Triclinic Mg3HgZn2S6 from first principles

Mg3HgZn2S6 was built from Mg3HgZn2S6 (Cm; itself made from ZnS by substitution) by rearranging the Mg and Hg atoms into a pattern of space group P1.

Structure relaxed by PBEsol in the program VASP. Also run on that structure: G0W0@r2SCAN (VASP).

Computing times, on virtual CPUs of a shared Intel Xeon server
Method | k-points | One run
PBEsol (VASP) | 3×3×3 | 5.7 min on 2 CPUs
r2SCAN (VASP) | 3×3×3 | 5.3 min on 6 CPUs
TASK (VASP) | 3×3×3 | 7.8 min on 6 CPUs
HSE06 (VASP) | 2×2×2 | 5.1 min on 16 CPUs
G0W0@r2SCAN (VASP) | 2×2×1 | 24 min on 16 CPUs
evGW@r2SCAN (VASP) | 2×1×1 | 29 min on 16 CPUs
One run is the wall time to compute the 24-atom cell from scratch, at fixed geometry with those k-points, plus any analysis of its bands, orbitals and charges, which differs between methods.

The G0W0@r2SCAN gap is rough, as its basis and k-mesh aren't fully converged. Spin-orbit coupling is left out of the properties listed below, though the crystal holds Hg. The formation energy's elemental references include the S8 molecule.

The crystal is triclinic (P1). Its primitive cell in POSCAR format:
Mg3HgZn2S6
1.0
-7.3274 1.9679 -0.0253
-0.0004 7.8701 0.0006
2.4987 -3.9359 -9.0737
Mg Hg S Zn
6 2 12 4
Direct
0.214 0.0547 0.2211
0.2149 0.5588 0.2202
0.5668 0.8852 0.5542
0.103 0.2786 0.6105
0.1033 0.7815 0.6128
0.4512 0.6117 0.9472
0.5585 0.3882 0.5545
0.4455 0.1095 0.9448
0.9605 0.683 0.3464
0.9571 0.183 0.3446
0.5328 0.0538 0.3886
0.5333 0.5683 0.3883
0.3032 0.0079 0.6673
0.2963 0.5183 0.685
0.8612 0.9105 0.7502
0.8691 0.4094 0.7543
0.661 0.839 0.021
0.6568 0.3523 0.0211
0.1888 0.735 0.063
0.1775 0.2391 0.068
0.7809 0.942 0.2755
0.7814 0.4426 0.275
0.8885 0.2234 0.893
0.8945 0.7243 0.8933

Band gap (eV): PBEsol gives 1.98, G0W0@r2SCAN gives 3.56
Formation energy (eV/atom): PBEsol gives −0.997
Volume per atom (Å³): PBEsol gives 21.82

In PBEsol the gap is direct in this ordered cell; the valence edge is mainly S p. evGW@r2SCAN tends to overestimate gaps. The self-consistent evGW@r2SCAN in the program VASP gives a band gap of 3.89 eV.

At 0 K, the machine-learned potential PET-MAD-S 1.6 finds no imaginary vibration at the zone centre.